Tetragonal BaSrLa8Mg2 from first principles

This crystal was derived from SrCa4Mg (P4/mmm) by replacing Ca by La, then replacing 50% of the Sr by Ba in an ordered pattern.

We optimised the atoms and lattice with plane-wave r2SCAN in our DFT code, keeping the symmetry. We then ran the hybrid HSE06 (our DFT code) on the result. For comparison we relaxed it with PBEsol (our DFT code) and the machine-learned potential SevenNet-l3i5.

Computing times, on virtual CPUs of a shared AMD EPYC server
Method | k-points | One run
r2SCAN (our DFT code) | 6×6×6 | 2.5 min on 1 CPU
r2SCAN (VASP) | 6×6×6 | not given
PBEsol (our DFT code) | 6×6×6 | 88 s on 1 CPU
r2SCAN+SOC (our DFT code) | 6×6×6 | 2.2 min on 4 CPUs
HSE06 (our DFT code) | 6×6×6 | 65 s on 16 CPUs
SevenNet-l3i5 | n/a | under 1 s on 1 CPU
One run is the wall time to compute the 12-atom cell from scratch, at fixed geometry with those k-points, plus any analysis of its bands, orbitals and charges, which differs between methods.

HSE06 tends to make a metal's bands too wide and its moments too large, so a GGA is often nearer to measurement. The density of states is a broadened average over interpolated bands, and can be 20% or more from the value at the Fermi level itself.

The crystal is tetragonal (I4/mmm). Its primitive cell in POSCAR format:
BaSrLa8Mg2
1.0
-3.8527 3.8527 0
-3.8527 -3.8527 0
3.8527 0 15.519
Mg La Ba Sr
2 8 1 1
Direct
0.25 0.75 0.5
0.75 0.25 0.5
0.1804 0.1804 0.3609
0.6803 0.6803 0.3606
0.3197 0.3197 0.6394
0.8196 0.8196 0.6391
0.1014 0.6014 0.2028
0.6014 0.1014 0.2028
0.3986 0.8986 0.7972
0.8986 0.3986 0.7972
0 0 0
0.5 0.5 0

At 0 K, PBEsol finds no imaginary vibration at the zone centre, though SevenNet-l3i5 finds it unstable, with imaginary vibration in a supercell of 48 atoms (down to 25i cm⁻¹).

Property | Method and value
Formation energy (eV/atom) | r2SCAN gives 0.016, PBEsol gives 0.027, SevenNet-l3i5 gives 0.018
Volume per atom (Å³) | r2SCAN gives 38.39, PBEsol gives 35.31, SevenNet-l3i5 gives 37.38
Bulk modulus (GPa) | SevenNet-l3i5 gives 25
Density of states within 0.4 eV of E_F (states/eV per atom) | r2SCAN gives 1.32, HSE06 gives 1.11, PBEsol gives 1.31

It has no band gap in r2SCAN, and the states at the Fermi level are mainly La d. It has none in HSE06 either.